Relaxed structures: Mo2Ta2S7Se

In Mo2Ta2S7Se, one S atom in 21 (site 7 of 7) was replaced by P, Cl or Br. All runs used one cell of 36 atoms, in which the atoms and the lattice relaxed.

P substituting for S (site 7 of 7) in Mo2Ta2S7Se (P3m1), 1 in 21, relaxed in PBE+D3(BJ) (GPAW):
{"group": "P31m", "cell": {"a": 5.613, "c": 24.205}, "sites": [["Mo", "1a", 0, 0, 0.3739], ["Mo", "1a", 0, 0, 0.8782], ["Mo", "2b", "1/3", "2/3", 0.374], ["Mo", "2b", "1/3", "2/3", 0.8782], ["P", "1a", 0, 0, 0.554], ["S", "1a", 0, 0, 0.0604], ["S", "1a", 0, 0, 0.1918], ["S", "2b", "1/3", "2/3", 0.0604], ["S", "2b", "1/3", "2/3", 0.1918], ["S", "2b", "1/3", "2/3", 0.5539], ["S", "3c", 0, 0.3324, 0.4374], ["S", "3c", 0, 0.3333, 0.8148], ["S", "3c", 0, 0.3333, 0.9416], ["S", "3c", 0, 0.3336, 0.3105], ["Se", "1a", 0, 0, 0.6923], ["Se", "2b", "1/3", "2/3", 0.6928], ["Ta", "3c", 0, 0.3333, 0.1261], ["Ta", "3c", 0, 0.3346, 0.6185]]}

Cl substituting for S (site 7 of 7) in Mo2Ta2S7Se (P3m1), 1 in 21, relaxed in PBE+D3(BJ) (GPAW):
{"group": "P31m", "cell": {"a": 5.606, "c": 24.247}, "sites": [["Cl", "1a", 0, 0, 0.4463], ["Mo", "1a", 0, 0, 0.1221], ["Mo", "1a", 0, 0, 0.6272], ["Mo", "2b", "1/3", "2/3", 0.1222], ["Mo", "2b", "1/3", "2/3", 0.6272], ["S", "1a", 0, 0, 0.809], ["S", "1a", 0, 0, 0.9404], ["S", "2b", "1/3", "2/3", 0.4431], ["S", "2b", "1/3", "2/3", 0.809], ["S", "2b", "1/3", "2/3", 0.9404], ["S", "3c", 0, 0.666, 0.5639], ["S", "3c", 0, 0.6666, 0.0587], ["S", "3c", 0, 0.6668, 0.6906], ["S", "3c", 0, 0.6669, 0.1855], ["Se", "1a", 0, 0, 0.3064], ["Se", "2b", "1/3", "2/3", 0.3055], ["Ta", "3c", 0, 0.6632, 0.3778], ["Ta", "3c", 0, 0.6667, 0.8747]]}

Br substituting for S (site 7 of 7) in Mo2Ta2S7Se (P3m1), 1 in 21, relaxed in PBE+D3(BJ) (GPAW):
{"group": "P31m", "cell": {"a": 5.616, "c": 24.355}, "sites": [["Br", "1a", 0, 0, 0.451], ["Mo", "1a", 0, 0, 0.1214], ["Mo", "1a", 0, 0, 0.6286], ["Mo", "2b", "1/3", "2/3", 0.1215], ["Mo", "2b", "1/3", "2/3", 0.6289], ["S", "1a", 0, 0, 0.8099], ["S", "1a", 0, 0, 0.9405], ["S", "2b", "1/3", "2/3", 0.4405], ["S", "2b", "1/3", "2/3", 0.8099], ["S", "2b", "1/3", "2/3", 0.9405], ["S", "3c", 0, 0.6652, 0.5659], ["S", "3c", 0, 0.6665, 0.0584], ["S", "3c", 0, 0.667, 0.6919], ["S", "3c", 0, 0.6671, 0.1845], ["Se", "1a", 0, 0, 0.3051], ["Se", "2b", "1/3", "2/3", 0.3035], ["Ta", "3c", 0, 0.6619, 0.3756], ["Ta", "3c", 0, "2/3", 0.8752]]}
